Magnetic moments of V7SbO12 (C2/m)

The starting structure is that of BiMn7O12 (C2/m), with Mn replaced by V, and Bi replaced by Sb.

Method
VASP relaxed the atoms and the lattice in PBE+U, with PBE PAW potentials (O, V_pv, Sb), a 520 eV cutoff, Gaussian smearing of 0.05 eV, U = 3.25 eV on V d and 4×4×4 k-points along the computed cell's own vectors. r2SCAN was run once at that geometry, with no U, from the same starting spins. The spins are collinear and spin–orbit coupling is left out, so no moment has an orbital part. An atom's moment is the part within a sphere round it, so the atoms' moments needn't add up to the cell's. In a test, such moments on V to Ni lay typically 0.2 to 0.4 μB from measured ordered moments. In a test, a search of spin orders like the one below ended with antiparallel spins for three in four known antiferromagnets, and with parallel ones for seven in eight ferromagnets.

Computing times, on virtual CPUs of a shared Intel Xeon server
Method | k-points | Work | Runs | Total CPU time
PBE+U (VASP) | 4×4×4 | 1 cell of 20 atoms, relaxed | 6 | 8.1 h
r2SCAN (VASP) | 4×4×4 | 1 cell of 20 atoms, fixed geometry | 1 | 81 min
A total includes any relaxation, mostly from another method's geometry, and further runs for band edges, spin states, other properties or references, whose cells and meshes can differ.

A machine-learned potential finds that the relaxed structure, once disturbed, distorts and gains about 78 meV per atom or more. The PBE+U formation energy is against the pure elements, each relaxed by the same method but with no U on V. It includes the fitted corrections of Wang et al. (2021) that the Materials Project uses: −0.687 eV for each O and −1.700 eV for each V. In a test on known compounds, such values lay typically 0.05 eV per atom from measured enthalpies, and over 0.18 in one case of ten. It doesn't show whether the crystal is stable against other compounds.

Results
Net spin moment of the 20-atom cell: PBE+U gives 14.00 μB, r2SCAN gives 14.00 μB
Formation energy: PBE+U gives −2.255 eV/atom
Volume: PBE+U gives 10.99 Å³ per atom

In PBE+U the state given has parallel spins, and a gap at the computed k-points. Its spins started with sizes of 3 μB on V. The crystal was first relaxed from a start with parallel spins, and two other patterns of signs were then tried at that geometry. The first state is the one given. The nearest other had antiparallel spins that don't cancel, with a net moment of 2.00 μB for this cell, and lay 20 meV per atom of V above it. An order that wasn't tried may lie lower. The relaxation kept the symmetry of the atoms and their starting spins. Any distortions of under 0.02 Å were then averaged out.

Structure
The crystal is monoclinic, C2/m (No. 12), with a = 10.581 Å, b = 7.701 Å, c = 7.523 Å, β = 134.2°. These and the sites are of the conventional cell, and the computed one has 20 atoms.

Element | Site | Position | Spin moment in PBE+U (μB) | Spin moment in r2SCAN (μB)
O | 8j | 0.0041, 0.1759, 0.6981 | −0.03 | −0.04
O | 4i | 0.2816, 0, 0.4335 | −0.02 | −0.01
O | 4i | 0.3463, 0, 0.1341 | −0.02 | −0.02
O | 8j | 0.1794, 0.3094, 0.1857 | −0.03 | −0.04
V | 2d | 0, 1/2, 1/2 | 1.97 | 2.01
V | 2c | 0, 0, 1/2 | 1.97 | 2.05
V | 2b | 0, 1/2, 0 | 1.97 | 1.96
V | 4f | 1/4, 1/4, 1/2 | 1.89 | 1.79
V | 4e | 1/4, 1/4, 0 | 1.89 | 1.81
Sb | 2a | 0, 0, 0 | 0.02 | 0.08